Relaxed structures: InGaP2

In InGaP2, every P atom was replaced by As or Sb. Each began in the structure of InGaP2, and the atoms and the lattice relaxed within its symmetry.

InGaAs2 (P3m1), held on the lattice of InGaP2, relaxed in PBEsol (VASP):
{"group": "P3m1", "cell": {"a": 3.986, "c": 13.19}, "sites": [["As", "1a", 0, 0, 0.0642], ["As", "1a", 0, 0, 0.5627], ["As", "1c", "2/3", "1/3", 0.3287], ["As", "1c", "2/3", "1/3", 0.7981], ["Ga", "1a", 0, 0, 0.7434], ["Ga", "1c", "2/3", "1/3", 0.5079], ["In", "1a", 0, 0, 0.2548], ["In", "1c", "2/3", "1/3", 0.9902]]}
